Relaxed structures: Hf2ZrO6

In Hf2ZrO6, every Zr atom was replaced by Ti or Sn. Each began in the structure of Hf2ZrO6, and the atoms and the lattice relaxed within its symmetry.

Hf2ZrO6 (P-3m1), unstable to distortion according to a learned potential, relaxed in PBEsol (VASP):
{"group": "P-3m1", "cell": {"a": 3.561, "c": 8.723}, "sites": [["Hf", "2d", "1/3", "2/3", 0.6653], ["O", "2c", 0, 0, 0.2525], ["O", "2d", "1/3", "2/3", 0.4172], ["O", "2d", "1/3", "2/3", 0.9146], ["Zr", "1a", 0, 0, 0]]}

Hf2SnO6 (P-3m1), unstable to distortion according to a learned potential, relaxed in PBEsol (VASP):
{"group": "P-3m1", "cell": {"a": 3.529, "c": 8.931}, "sites": [["Hf", "2d", "1/3", "2/3", 0.6633], ["O", "2c", 0, 0, 0.2532], ["O", "2d", "1/3", "2/3", 0.4195], ["O", "2d", "1/3", "2/3", 0.9133], ["Sn", "1a", 0, 0, 0]]}

Hf2TiO6 (P-3m1), held on the lattice of Hf2ZrO6, relaxed in PBEsol (VASP):
{"group": "P-3m1", "cell": {"a": 3.561, "c": 8.723}, "sites": [["Hf", "2d", "1/3", "2/3", 0.6751], ["O", "2c", 0, 0, 0.2383], ["O", "2d", "1/3", "2/3", 0.4125], ["O", "2d", "1/3", "2/3", 0.9249], ["Ti", "1a", 0, 0, 0]]}
